Relaxed structures: Pb2LaNbO6

In Pb2LaNbO6, every La atom was replaced by Sc, Y or Lu. Each began in the structure of Pb2LaNbO6, and the atoms and the lattice relaxed within its symmetry.

Pb2ScNbO6 (Fm-3m), unstable to distortion according to a learned potential, relaxed in PBEsol:
{"group": "Fm-3m", "cell": {"a": 8.096}, "sites": [["Nb", "4b", 0, 0, 0.5], ["O", "24e", 0, 0, 0.2557], ["Pb", "8c", 0.25, 0.25, 0.25], ["Sc", "4a", 0, 0, 0]]}
